Relaxed structures: Ga4PAs2Sb

In Ga4PAs2Sb, every Ga atom was replaced by Al or In. Each began in the structure of Ga4PAs2Sb, and the atoms and the lattice relaxed within its symmetry.

Al4PAs2Sb (Pmm2), relaxed in PBEsol (VASP):
{"group": "Pmm2", "cell": {"a": 4.068, "b": 4.069, "c": 11.474}, "sites": [["Al", "1a", 0, 0, 0.0224], ["Al", "1a", 0, 0, 0.4922], ["Al", "1d", 0.5, 0.5, 0.2486], ["Al", "1d", 0.5, 0.5, 0.7369], ["As", "1b", 0, 0.5, 0.6144], ["As", "1c", 0.5, 0, 0.3703], ["P", "1b", 0, 0.5, 0.1357], ["Sb", "1c", 0.5, 0, 0.8795]]}

In4PAs2Sb (Pmm2), relaxed in PBEsol (VASP):
{"group": "Pmm2", "cell": {"a": 4.349, "b": 4.349, "c": 12.277}, "sites": [["As", "1b", 0, 0.5, 0.6293], ["As", "1c", 0.5, 0, 0.384], ["In", "1a", 0, 0, 0.507], ["In", "1a", 0, 0, 0.9802], ["In", "1d", 0.5, 0.5, 0.2612], ["In", "1d", 0.5, 0.5, 0.7516], ["P", "1c", 0.5, 0, 0.8658], ["Sb", "1b", 0, 0.5, 0.1207]]}

Al4PAs2Sb (Pmm2), held on the lattice of Ga4PAs2Sb, relaxed in PBEsol (VASP):
{"group": "Pmm2", "cell": {"a": 4.046, "b": 4.047, "c": 11.413}, "sites": [["Al", "1a", 0, 0, 0.0225], ["Al", "1a", 0, 0, 0.4921], ["Al", "1d", 0.5, 0.5, 0.2486], ["Al", "1d", 0.5, 0.5, 0.7368], ["As", "1b", 0, 0.5, 0.6144], ["As", "1c", 0.5, 0, 0.3703], ["P", "1b", 0, 0.5, 0.1357], ["Sb", "1c", 0.5, 0, 0.8796]]}
